Relaxed structures: Ti2Ir2CoCuAl2

One point defect at a time was put into Ti2Ir2CoCuAl2: Cu-on-Al antisite; Co vacancy; Cu-on-Ir antisite (site 2 of 2). The perfect cell has 32 atoms. Its lattice was held, and the atoms relaxed.

Ti2Ir2CoCuAl2 (P-4m2), spin-polarized, relaxed in r2SCAN:
{"group": "P-4m2", "cell": {"a": 4.262, "c": 6.033}, "sites": [["Al", "2g", 0, 0.5, 0.7513], ["Co", "1a", 0, 0, 0], ["Cu", "1c", 0.5, 0.5, 0.5], ["Ir", "1b", 0.5, 0.5, 0], ["Ir", "1d", 0, 0, 0.5], ["Ti", "2g", 0, 0.5, 0.246]]}

Ti2Ir2CoCuAl2 (P-4m2), spin-polarized, relaxed in PBEsol:
{"group": "P-4m2", "cell": {"a": 4.236, "c": 6.004}, "sites": [["Al", "2g", 0, 0.5, 0.75], ["Co", "1a", 0, 0, 0], ["Cu", "1c", 0.5, 0.5, 0.5], ["Ir", "1b", 0.5, 0.5, 0], ["Ir", "1d", 0, 0, 0.5], ["Ti", "2g", 0, 0.5, 0.2458]]}

A neutral Cu-on-Al antisite in Ti2Ir2CoCuAl2 (P-4m2), 32-atom cell, spin-polarized, relaxed in r2SCAN:
32
Lattice="0 8.5239 0 -8.5239 0 0 4.2619 4.2619 6.033" pbc="T T T"
Co -4.262 0.011 0.001
Ir -6.392 2.131 0
Ir -2.132 2.131 0
Co -4.262 4.25 0.001
Ir -6.43 6.393 0.019
Ir -2.094 6.393 0.019
Ti -4.262 6.393 1.433
Ti -4.262 2.131 1.489
Ti 0 2.131 1.508
Al -6.391 4.261 1.5
Al -2.132 4.261 1.5
Ti 0 6.393 1.489
Al -6.391 8.525 1.5
Al -2.132 8.525 1.5
Ir -4.262 4.268 3.017
Ir 0 4.305 2.984
Cu -6.354 6.393 3.037
Cu -2.169 6.393 3.037
Ir -4.262 8.518 3.017
Ir 0 8.481 2.984
Cu -2.118 10.655 3.024
Cu 2.118 10.655 3.024
Al -4.262 6.393 4.538
Al 0 6.393 4.533
Al -4.262 10.655 4.527
Cu 0 10.655 4.524
Ti -2.107 4.239 4.556
Ti 2.107 4.239 4.556
Ti -2.107 8.546 4.556
Ti 2.107 8.546 4.556
Co -4.262 4.284 6.017
Co -4.262 8.502 6.017

A neutral Cu-on-Al antisite in Ti2Ir2CoCuAl2 (P-4m2), 32-atom cell, spin-polarized, relaxed in PBEsol:
32
Lattice="0 8.4728 0 -8.4728 0 0 4.2364 4.2364 6.0036" pbc="T T T"
Co -4.236 0.019 0.005
Co -4.236 4.218 0.005
Ir -6.394 6.355 0.017
Ir -2.079 6.355 0.017
Ti -4.236 6.355 1.416
Ti -4.236 2.118 1.483
Ti 0 2.118 1.495
Al -6.354 4.236 1.499
Al -2.119 4.236 1.499
Ti 0 6.355 1.486
Al -6.354 8.473 1.499
Al -2.119 8.473 1.499
Ir -4.236 4.243 3.002
Ir 0 4.27 2.97
Cu -6.313 6.355 3.021
Cu -2.159 6.355 3.021
Ir 0 8.439 2.97
Ir -4.236 8.467 3.002
Cu -2.098 10.591 3.012
Cu 2.098 10.591 3.012
Ti -2.09 4.212 4.535
Ti 2.09 4.212 4.535
Al -4.236 6.355 4.509
Al 0 6.355 4.498
Ti -2.09 8.498 4.535
Ti 2.09 8.498 4.535
Al -4.236 10.591 4.496
Cu 0 10.591 4.507
Co -4.236 4.258 5.985
Ir -2.115 6.355 6.002
Ir 2.115 6.355 6.002
Co -4.236 8.451 5.985

A neutral Co vacancy in Ti2Ir2CoCuAl2 (P-4m2), 32-atom cell, spin-polarized, relaxed in r2SCAN:
{"group": "I-4m2", "cell": {"a": 8.524, "c": 12.066}, "sites": [["Al", "8i", 0, 0.2475, 0.8767], ["Al", "8i", 0, 0.2519, 0.375], ["Co", "2b", 0, 0, 0.5], ["Co", "4f", 0, 0.5, 0.5001], ["Cu", "8h", 0.2486, 0.2514, 0.25], ["Ir", "2c", 0, 0.5, 0.25], ["Ir", "2d", 0, 0.5, 0.75], ["Ir", "4e", 0, 0, 0.2523], ["Ir", "8g", 0.2476, 0.2476, 0.5], ["Ti", "8i", 0, 0.2418, 0.1187], ["Ti", "8i", 0, 0.2504, 0.6235]]}

A neutral Co vacancy in Ti2Ir2CoCuAl2 (P-4m2), 32-atom cell, spin-polarized, relaxed in PBEsol:
{"group": "I-4m2", "cell": {"a": 8.473, "c": 12.007}, "sites": [["Al", "8i", 0, 0.2465, 0.8769], ["Al", "8i", 0, 0.2514, 0.3745], ["Co", "2b", 0, 0, 0.5], ["Co", "4f", 0, 0.5, 0.0002], ["Cu", "8h", 0.249, 0.251, 0.25], ["Ir", "2c", 0, 0.5, 0.25], ["Ir", "2d", 0, 0.5, 0.75], ["Ir", "4e", 0, 0, 0.2524], ["Ir", "8g", 0.2474, 0.2474, 0.5], ["Ti", "8i", 0, 0.2421, 0.119], ["Ti", "8i", 0, 0.2505, 0.6233]]}

A neutral Cu-on-Ir antisite (site 2 of 2) in Ti2Ir2CoCuAl2 (P-4m2), 32-atom cell, spin-polarized, relaxed in r2SCAN:
{"group": "I-4m2", "cell": {"a": 8.524, "c": 12.066}, "sites": [["Al", "8i", 0, 0.2481, 0.1243], ["Al", "8i", 0, 0.2492, 0.6255], ["Co", "2c", 0, 0.5, 0.25], ["Co", "2d", 0, 0.5, 0.75], ["Co", "4e", 0, 0, 0.2486], ["Cu", "2a", 0, 0, 0], ["Cu", "8g", 0.2486, 0.2486, 0.5], ["Ir", "2b", 0, 0, 0.5], ["Ir", "4f", 0, 0.5, 0.5001], ["Ir", "8h", 0.2496, 0.2504, 0.75], ["Ti", "8i", 0, 0.2501, 0.3726], ["Ti", "8i", 0, 0.251, 0.8729]]}

A neutral Cu-on-Ir antisite (site 2 of 2) in Ti2Ir2CoCuAl2 (P-4m2), 32-atom cell, spin-polarized, relaxed in PBEsol:
{"group": "I-4m2", "cell": {"a": 8.473, "c": 12.007}, "sites": [["Al", "8i", 0, 0.2461, 0.1237], ["Al", "8i", 0, 0.2502, 0.6247], ["Co", "2c", 0, 0.5, 0.25], ["Co", "2d", 0, 0.5, 0.75], ["Co", "4e", 0, 0, 0.2544], ["Cu", "2a", 0, 0, 0], ["Cu", "8g", 0.2496, 0.2496, 0.5], ["Ir", "2b", 0, 0, 0.5], ["Ir", "4f", 0, 0.5, 0.5007], ["Ir", "8h", 0.2498, 0.2502, 0.25], ["Ti", "8i", 0, 0.248, 0.8723], ["Ti", "8i", 0, 0.2504, 0.3729]]}
